Relaxed structures: GeC

Biaxial strain was applied to GeC in the (0001) plane. Positive strain is tensile. The atoms and the rest of the lattice relaxed, so that the only stress is the imposed one.

GeC (R-3m), relaxed in PBEsol (Quantum ESPRESSO):
{"group": "R-3m", "cell": {"a": 3.221, "c": 16.372}, "sites": [["C", "6c", 0, 0, 0.0477], ["Ge", "6c", 0, 0, 0.4252]]}

GeC (R-3m), relaxed in PBE+D3(BJ) (VASP):
{"group": "R-3m", "cell": {"a": 3.247, "c": 16.471}, "sites": [["C", "6c", 0, 0, 0.0473], ["Ge", "6c", 0, 0, 0.4251]]}

GeC (R-3m), -2.4% biaxial strain in the (0001) plane, relaxed in PBEsol (Quantum ESPRESSO):
{"group": "R-3m", "cell": {"a": 3.143, "c": 16.446}, "sites": [["C", "6c", 0, 0, 0.0473], ["Ge", "6c", 0, 0, 0.4256]]}

GeC (R-3m), -2.4% biaxial strain in the (0001) plane, relaxed in PBE+D3(BJ) (VASP):
{"group": "R-3m", "cell": {"a": 3.169, "c": 16.546}, "sites": [["C", "6c", 0, 0, 0.0469], ["Ge", "6c", 0, 0, 0.4255]]}

GeC (R-3m), -1.2% biaxial strain in the (0001) plane, relaxed in PBEsol (Quantum ESPRESSO):
{"group": "R-3m", "cell": {"a": 3.182, "c": 16.408}, "sites": [["C", "6c", 0, 0, 0.0475], ["Ge", "6c", 0, 0, 0.4254]]}

GeC (R-3m), -1.2% biaxial strain in the (0001) plane, relaxed in PBE+D3(BJ) (VASP):
{"group": "R-3m", "cell": {"a": 3.208, "c": 16.507}, "sites": [["C", "6c", 0, 0, 0.0472], ["Ge", "6c", 0, 0, 0.4253]]}

GeC (R-3m), +1.2% biaxial strain in the (0001) plane, relaxed in PBEsol (Quantum ESPRESSO):
{"group": "R-3m", "cell": {"a": 3.259, "c": 16.339}, "sites": [["C", "6c", 0, 0, 0.0478], ["Ge", "6c", 0, 0, 0.425]]}

GeC (R-3m), +1.2% biaxial strain in the (0001) plane, relaxed in PBE+D3(BJ) (VASP):
{"group": "R-3m", "cell": {"a": 3.286, "c": 16.438}, "sites": [["C", "6c", 0, 0, 0.0475], ["Ge", "6c", 0, 0, 0.4249]]}

GeC (R-3m), +2.4% biaxial strain in the (0001) plane, relaxed in PBEsol (Quantum ESPRESSO):
{"group": "R-3m", "cell": {"a": 3.298, "c": 16.308}, "sites": [["C", "6c", 0, 0, 0.0479], ["Ge", "6c", 0, 0, 0.4248]]}

GeC (R-3m), +2.4% biaxial strain in the (0001) plane, relaxed in PBE+D3(BJ) (VASP):
{"group": "R-3m", "cell": {"a": 3.325, "c": 16.409}, "sites": [["C", "6c", 0, 0, 0.0475], ["Ge", "6c", 0, 0, 0.4248]]}

GeC (R-3m), +2.4% biaxial strain in the (0001) plane, other dimensions held, relaxed in PBEsol (Quantum ESPRESSO):
{"group": "R-3m", "cell": {"a": 3.298, "c": 16.372}, "sites": [["C", "6c", 0, 0, 0.0478], ["Ge", "6c", 0, 0, 0.4248]]}

GeC (R-3m), +2.4% biaxial strain in the (0001) plane, other dimensions held, relaxed in PBE+D3(BJ) (VASP):
{"group": "R-3m", "cell": {"a": 3.325, "c": 16.473}, "sites": [["C", "6c", 0, 0, 0.0474], ["Ge", "6c", 0, 0, 0.4247]]}
